Relaxed structures: In4AlGaP2As4

Biaxial strain was applied to In4AlGaP2As4 in the (001) plane. Positive strain is tensile. Indices refer to the conventional cell of the ordered crystal (Cm). The atoms and the rest of the lattice relaxed, so that the only stress is the imposed one.

In4AlGaP2As4 (Cm), relaxed in HSE06:
{"group": "Cm", "cell": {"a": 21.697, "b": 4.169, "c": 7.22, "beta": 109.43}, "sites": [["Al", "2a", 0.1251, 0.5, 0.6246], ["As", "2a", 0.005, 0, 0.005], ["As", "2a", 0.0054, 0.5, 0.5054], ["As", "2a", 0.1619, 0, 0.4959], ["As", "2a", 0.162, 0.5, 0.9947], ["Ga", "2a", 0.125, 0, 0.1252], ["In", "2a", 0.2914, 0, 0.6247], ["In", "2a", 0.2915, 0.5, 0.1249], ["In", "2a", 0.4579, 0, 0.1248], ["In", "2a", 0.458, 0.5, 0.6244], ["P", "2a", 0.3334, 0, 0.0001], ["P", "2a", 0.3334, 0.5, 0.5002]]}

In4AlGaP2As4 (Cm), -1.5% biaxial strain in the (001) plane, relaxed in HSE06:
{"group": "Cm", "cell": {"a": 21.372, "b": 4.107, "c": 7.261, "beta": 108.99}, "sites": [["Al", "2a", 0.1254, 0.5, 0.6251], ["As", "2a", 0.0049, 0, 0.0039], ["As", "2a", 0.0053, 0.5, 0.5041], ["As", "2a", 0.1616, 0, 0.4932], ["As", "2a", 0.1619, 0.5, 0.9924], ["Ga", "2a", 0.1254, 0, 0.1255], ["In", "2a", 0.2915, 0, 0.6268], ["In", "2a", 0.2916, 0.5, 0.1271], ["In", "2a", 0.4581, 0, 0.1278], ["In", "2a", 0.4581, 0.5, 0.6274], ["P", "2a", 0.3331, 0, 0.9983], ["P", "2a", 0.3332, 0.5, 0.4985]]}

In4AlGaP2As4 (Cm), -1.5% biaxial strain in the (001) plane, relaxed in PBEsol:
{"group": "Cm", "cell": {"a": 21.281, "b": 4.096, "c": 7.237, "beta": 108.94}, "sites": [["Al", "2a", 0.1257, 0.5, 0.6255], ["As", "2a", 0.0051, 0, 0.0039], ["As", "2a", 0.0053, 0.5, 0.504], ["As", "2a", 0.1615, 0, 0.4923], ["As", "2a", 0.1617, 0.5, 0.9928], ["Ga", "2a", 0.1256, 0, 0.1257], ["In", "2a", 0.2914, 0, 0.6268], ["In", "2a", 0.2916, 0.5, 0.1274], ["In", "2a", 0.458, 0, 0.1277], ["In", "2a", 0.458, 0.5, 0.6274], ["P", "2a", 0.333, 0, 0.998], ["P", "2a", 0.3331, 0.5, 0.4985]]}

In4AlGaP2As4 (Cm), -1.5% biaxial strain in the (001) plane, relaxed in r2SCAN:
{"group": "Cm", "cell": {"a": 21.363, "b": 4.108, "c": 7.257, "beta": 108.94}, "sites": [["Al", "2a", 0.1254, 0.5, 0.6249], ["As", "2a", 0.0052, 0, 0.0043], ["As", "2a", 0.0055, 0.5, 0.5044], ["As", "2a", 0.1614, 0, 0.4927], ["As", "2a", 0.1616, 0.5, 0.9923], ["Ga", "2a", 0.1254, 0, 0.1254], ["In", "2a", 0.2913, 0, 0.6265], ["In", "2a", 0.2914, 0.5, 0.1271], ["In", "2a", 0.4582, 0, 0.128], ["In", "2a", 0.4582, 0.5, 0.6276], ["P", "2a", 0.3331, 0, 0.9982], ["P", "2a", 0.3332, 0.5, 0.4985]]}

In4AlGaP2As4 (Cm), -0.75% biaxial strain in the (001) plane, relaxed in HSE06:
{"group": "Cm", "cell": {"a": 21.535, "b": 4.138, "c": 7.24, "beta": 109.21}, "sites": [["Al", "2a", 0.1252, 0.5, 0.625], ["As", "2a", 0.0049, 0, 0.0044], ["As", "2a", 0.0054, 0.5, 0.5046], ["As", "2a", 0.1618, 0, 0.4947], ["As", "2a", 0.1619, 0.5, 0.9937], ["Ga", "2a", 0.1252, 0, 0.1254], ["In", "2a", 0.2915, 0, 0.6257], ["In", "2a", 0.2915, 0.5, 0.126], ["In", "2a", 0.458, 0, 0.1262], ["In", "2a", 0.4581, 0.5, 0.6258], ["P", "2a", 0.3332, 0, 0.9992], ["P", "2a", 0.3333, 0.5, 0.4993]]}

In4AlGaP2As4 (Cm), -0.75% biaxial strain in the (001) plane, relaxed in PBEsol:
{"group": "Cm", "cell": {"a": 21.443, "b": 4.127, "c": 7.214, "beta": 109.16}, "sites": [["Al", "2a", 0.1255, 0.5, 0.6252], ["As", "2a", 0.0051, 0, 0.0046], ["As", "2a", 0.0054, 0.5, 0.5047], ["As", "2a", 0.1617, 0, 0.4939], ["As", "2a", 0.1618, 0.5, 0.9941], ["Ga", "2a", 0.1254, 0, 0.1256], ["In", "2a", 0.2914, 0, 0.6256], ["In", "2a", 0.2915, 0.5, 0.1262], ["In", "2a", 0.4579, 0, 0.1261], ["In", "2a", 0.458, 0.5, 0.6258], ["P", "2a", 0.3331, 0, 0.999], ["P", "2a", 0.3332, 0.5, 0.4993]]}

In4AlGaP2As4 (Cm), -0.75% biaxial strain in the (001) plane, relaxed in r2SCAN:
{"group": "Cm", "cell": {"a": 21.526, "b": 4.139, "c": 7.235, "beta": 109.17}, "sites": [["Al", "2a", 0.1252, 0.5, 0.6247], ["As", "2a", 0.0053, 0, 0.0048], ["As", "2a", 0.0056, 0.5, 0.5049], ["As", "2a", 0.1616, 0, 0.4942], ["As", "2a", 0.1617, 0.5, 0.9936], ["Ga", "2a", 0.1252, 0, 0.1254], ["In", "2a", 0.2913, 0, 0.6255], ["In", "2a", 0.2913, 0.5, 0.1259], ["In", "2a", 0.4581, 0, 0.1264], ["In", "2a", 0.4582, 0.5, 0.626], ["P", "2a", 0.3332, 0, 0.9992], ["P", "2a", 0.3333, 0.5, 0.4994]]}

In4AlGaP2As4 (Cm), +0.75% biaxial strain in the (001) plane, relaxed in HSE06:
{"group": "Cm", "cell": {"a": 21.763, "b": 4.201, "c": 7.2, "beta": 108.91}, "sites": [["Al", "2a", 0.1249, 0.5, 0.6254], ["As", "2a", 0.005, 0, 0.0044], ["As", "2a", 0.0054, 0.5, 0.5048], ["As", "2a", 0.1621, 0, 0.827], ["As", "2a", 0.1622, 0.5, 0.3286], ["Ga", "2a", 0.1249, 0, 0.1247], ["In", "2a", 0.2914, 0.5, 0.4589], ["In", "2a", 0.2914, 0, 0.959], ["In", "2a", 0.4579, 0, 0.7923], ["In", "2a", 0.4579, 0.5, 0.2928], ["P", "2a", 0.3335, 0, 0.666], ["P", "2a", 0.3335, 0.5, 0.1661]]}

In4AlGaP2As4 (Cm), +0.75% biaxial strain in the (001) plane, relaxed in PBEsol:
{"group": "Cm", "cell": {"a": 21.68, "b": 4.19, "c": 7.17, "beta": 108.94}, "sites": [["Al", "2a", 0.3749, 0, 0.3741], ["As", "2a", 0.338, 0, 0.6721], ["As", "2a", 0.338, 0.5, 0.1725], ["As", "2a", 0.4946, 0, 0.4954], ["As", "2a", 0.4948, 0.5, 0.9956], ["Ga", "2a", 0.3749, 0.5, 0.8749], ["In", "2a", 0.0422, 0, 0.7074], ["In", "2a", 0.0423, 0.5, 0.2078], ["In", "2a", 0.2086, 0.5, 0.0408], ["In", "2a", 0.2087, 0, 0.5412], ["P", "2a", 0.1665, 0, 0.8341], ["P", "2a", 0.1666, 0.5, 0.3341]]}

In4AlGaP2As4 (Cm), +0.75% biaxial strain in the (001) plane, relaxed in r2SCAN:
{"group": "Cm", "cell": {"a": 21.761, "b": 4.202, "c": 7.195, "beta": 108.93}, "sites": [["Al", "2a", 0.3751, 0, 0.3745], ["As", "2a", 0.3381, 0, 0.6718], ["As", "2a", 0.3381, 0.5, 0.1731], ["As", "2a", 0.4944, 0, 0.495], ["As", "2a", 0.4947, 0.5, 0.9953], ["Ga", "2a", 0.3751, 0.5, 0.8754], ["In", "2a", 0.042, 0, 0.7071], ["In", "2a", 0.042, 0.5, 0.2075], ["In", "2a", 0.2088, 0.5, 0.0411], ["In", "2a", 0.2088, 0, 0.5414], ["P", "2a", 0.1664, 0, 0.834], ["P", "2a", 0.1665, 0.5, 0.334]]}

In4AlGaP2As4 (Cm), +1.5% biaxial strain in the (001) plane, relaxed in HSE06:
{"group": "Cm", "cell": {"a": 21.828, "b": 4.232, "c": 7.182, "beta": 108.38}, "sites": [["Al", "2a", 0.1247, 0.5, 0.6253], ["As", "2a", 0.005, 0, 0.0039], ["As", "2a", 0.0054, 0.5, 0.5041], ["As", "2a", 0.1622, 0, 0.8261], ["As", "2a", 0.1623, 0.5, 0.3279], ["Ga", "2a", 0.1247, 0, 0.1246], ["In", "2a", 0.2914, 0.5, 0.4598], ["In", "2a", 0.2914, 0, 0.9599], ["In", "2a", 0.4578, 0, 0.7934], ["In", "2a", 0.4578, 0.5, 0.2939], ["P", "2a", 0.3337, 0.5, 0.1656], ["P", "2a", 0.3337, 0, 0.6655]]}

In4AlGaP2As4 (Cm), +1.5% biaxial strain in the (001) plane, relaxed in PBEsol:
{"group": "Cm", "cell": {"a": 21.745, "b": 4.221, "c": 7.148, "beta": 108.41}, "sites": [["Al", "2a", 0.3751, 0, 0.3739], ["As", "2a", 0.3378, 0.5, 0.1732], ["As", "2a", 0.3378, 0, 0.6727], ["As", "2a", 0.4946, 0, 0.4963], ["As", "2a", 0.4947, 0.5, 0.9964], ["Ga", "2a", 0.375, 0.5, 0.8747], ["In", "2a", 0.0424, 0, 0.7065], ["In", "2a", 0.0424, 0.5, 0.2067], ["In", "2a", 0.2087, 0.5, 0.0399], ["In", "2a", 0.2087, 0, 0.5402], ["P", "2a", 0.1664, 0, 0.8347], ["P", "2a", 0.1665, 0.5, 0.3347]]}

In4AlGaP2As4 (Cm), +1.5% biaxial strain in the (001) plane, relaxed in r2SCAN:
{"group": "Cm", "cell": {"a": 21.825, "b": 4.233, "c": 7.176, "beta": 108.4}, "sites": [["Al", "2a", 0.1247, 0.5, 0.6255], ["As", "2a", 0.0054, 0, 0.0042], ["As", "2a", 0.0056, 0.5, 0.5044], ["As", "2a", 0.162, 0, 0.826], ["As", "2a", 0.162, 0.5, 0.3275], ["Ga", "2a", 0.1247, 0, 0.1245], ["In", "2a", 0.2912, 0.5, 0.4595], ["In", "2a", 0.2912, 0, 0.9598], ["In", "2a", 0.4579, 0, 0.7937], ["In", "2a", 0.4579, 0.5, 0.2941], ["P", "2a", 0.3337, 0, 0.6655], ["P", "2a", 0.3337, 0.5, 0.1655]]}

In4AlGaP2As4 (Cm), +1.5% biaxial strain in the (001) plane, other dimensions held, relaxed in HSE06:
{"group": "Cm", "cell": {"a": 21.897, "b": 4.232, "c": 7.232, "beta": 108.76}, "sites": [["Al", "2a", 0.3753, 0, 0.3748], ["As", "2a", 0.3377, 0, 0.6714], ["As", "2a", 0.3379, 0.5, 0.1732], ["As", "2a", 0.4947, 0, 0.4956], ["As", "2a", 0.4951, 0.5, 0.9959], ["Ga", "2a", 0.3753, 0.5, 0.8754], ["In", "2a", 0.0421, 0, 0.7069], ["In", "2a", 0.0421, 0.5, 0.2074], ["In", "2a", 0.2085, 0, 0.5407], ["In", "2a", 0.2085, 0.5, 0.0407], ["P", "2a", 0.1664, 0.5, 0.334], ["P", "2a", 0.1664, 0, 0.834]]}

In4AlGaP2As4 (Cm), +1.5% biaxial strain in the (001) plane, other dimensions held, relaxed in PBEsol:
{"group": "Cm", "cell": {"a": 21.816, "b": 4.221, "c": 7.203, "beta": 108.81}, "sites": [["Al", "2a", 0.375, 0, 0.3742], ["As", "2a", 0.3378, 0, 0.672], ["As", "2a", 0.3379, 0.5, 0.1726], ["As", "2a", 0.4947, 0, 0.4958], ["As", "2a", 0.4948, 0.5, 0.996], ["Ga", "2a", 0.375, 0.5, 0.8749], ["In", "2a", 0.0423, 0, 0.7073], ["In", "2a", 0.0423, 0.5, 0.2075], ["In", "2a", 0.2086, 0.5, 0.0406], ["In", "2a", 0.2086, 0, 0.5408], ["P", "2a", 0.1664, 0, 0.8341], ["P", "2a", 0.1665, 0.5, 0.3342]]}

In4AlGaP2As4 (Cm), +1.5% biaxial strain in the (001) plane, other dimensions held, relaxed in r2SCAN:
{"group": "Cm", "cell": {"a": 21.897, "b": 4.233, "c": 7.227, "beta": 108.78}, "sites": [["Al", "2a", 0.1247, 0.5, 0.6253], ["As", "2a", 0.0052, 0, 0.0045], ["As", "2a", 0.0055, 0.5, 0.5047], ["As", "2a", 0.1619, 0, 0.8267], ["As", "2a", 0.162, 0.5, 0.3282], ["Ga", "2a", 0.1247, 0, 0.1244], ["In", "2a", 0.2913, 0.5, 0.459], ["In", "2a", 0.2913, 0, 0.9592], ["In", "2a", 0.458, 0, 0.7928], ["In", "2a", 0.458, 0.5, 0.2932], ["P", "2a", 0.3336, 0, 0.666], ["P", "2a", 0.3337, 0.5, 0.166]]}
